Crystal record: Ga7P3Sb4 (Imm2)

This crystal was modelled from In7P3Sb4 (Imm2; itself made from InSb by substitution) by replacing In by Ga.

How was it computed?
Structure relaxed by PBE in the program VASP. Also run on that structure: r2SCAN (VASP). Relaxed separately: the machine-learned potential PET-OMat-S.

Computing times, on virtual CPUs of a shared server
Method | k-points | One run
PBE (VASP) | 6×6×6 | 2.7 min on 8 CPUs
r2SCAN (VASP) | 6×6×6 | 19 min on 12 CPUs
PET-OMat-S | n/a | under 1 s on 1 CPU
One run is the wall time to compute the 14-atom cell from scratch, at fixed geometry with those k-points, plus any analysis of its bands, orbitals and charges, which differs between methods.

The formation energy's elemental references include orthorhombic P.

What does the calculation predict?
Method | Band gap (eV) | Formation energy (eV/atom) | Volume per atom (Å³) | Bulk modulus (GPa)
PBE | 0.00 | −0.205 | 25.81 | n/a
PET-OMat-S | n/a | −0.199 | 25.85 | 54
r2SCAN | 0.30 | n/a | n/a | n/a

It has no band gap in PBE.

What is known of its stability?
At 0 K, PET-OMat-S finds no imaginary vibration in a supercell of 56 atoms.

Where are the atoms?
data_Ga7P3Sb4
_symmetry_space_group_name_H-M 'Imm2'
_symmetry_Int_Tables_number 44
_cell_length_a 4.183
_cell_length_b 4.183
_cell_length_c 41.294
_cell_angle_alpha 90
_cell_angle_beta 90
_cell_angle_gamma 90
loop_
_atom_site_label
_atom_site_fract_x
_atom_site_fract_y
_atom_site_fract_z
P1 0.5 0 0.1741
P2 0.5 0 0.0334
P3 0.5 0 0.471
Ga1 0 0 0.0022
Ga2 0 0 0.4396
Ga3 0 0 0.8617
Ga4 0 0 0.2836
Ga5 0 0 0.7056
Ga6 0 0 0.1426
Ga7 0 0 0.5648
Sb1 0 0.5 0.4005
Sb2 0.5 0 0.3226
Sb3 0 0.5 0.2447
Sb4 0 0.5 0.1037